Magnetic moments of Hf3Co3Sb4 (I-43d)

The starting structure is that of Zr3Ni3Sb4 (I-43d), with Ni replaced by Co, and Zr replaced by Hf.

Method
VASP relaxed the atoms and the lattice in PBE, with PBE PAW potentials (Co, Sb, Hf_pv), a 520 eV cutoff, Gaussian smearing of 0.1 eV and 4×4×4 k-points along the computed cell's own vectors. The spins are collinear and spin–orbit coupling is left out, so no moment has an orbital part. An atom's moment is the part within a sphere round it, so the atoms' moments needn't add up to the cell's. In a test, a search of spin orders like the one below ended with antiparallel spins for three in four known antiferromagnets, and with parallel ones for seven in eight ferromagnets.

Computing times, on virtual CPUs of a shared Intel Xeon server
Method | k-points | Work | Runs | Total CPU time
PBE (VASP) | 4×4×4 | 1 cell of 20 atoms, relaxed | 5 | 2.8 h
A total includes any relaxation, mostly from another method's geometry, and further runs for band edges, spin states, other properties or references, whose cells and meshes can differ.

The PBE formation energy is against the pure elements, each relaxed by the same method, and has no fitted corrections. In a test on known compounds, such values lay typically 0.05 eV per atom from measured enthalpies, and over 0.18 in one case of ten. It doesn't show whether the crystal is stable against other compounds.

Results
Property | Method and value
Net spin moment of the 20-atom cell | PBE gives 0.33 μB
Formation energy | PBE gives −0.448 eV/atom
Volume | PBE gives 18.81 Å³ per atom

In PBE the state given has no atom with a moment of 0.1 μB or more, and no gap or one of under 0.1 eV. Its spins started with sizes of 2.5 μB on Co. The crystal was first relaxed from a start with parallel spins, and two other patterns of signs were then tried at that geometry. The first state is the one given. The nearest other had no atom with a moment of 0.1 μB or more, with a net moment of 0.00 μB for this cell, and lay within 1 meV per atom of Co of it, above or below. So small a difference leaves the true order open. The relaxation kept the symmetry of the atoms and their starting spins. Any distortions of under 0.02 Å were then averaged out.

Structure
The crystal is cubic, I-43d (No. 220), with a = 9.095 Å. These and the sites are of the conventional cell, and the computed one has 20 atoms.

Element | Site | Position | Spin moment in PBE (μB)
Co | 12b | 0, 1/4, 0.8750 | 0.05
Sb | 16c | 0.0747, 0.0747, 0.0747 | 0.00
Hf | 12a | 0, 1/4, 0.3750 | 0.00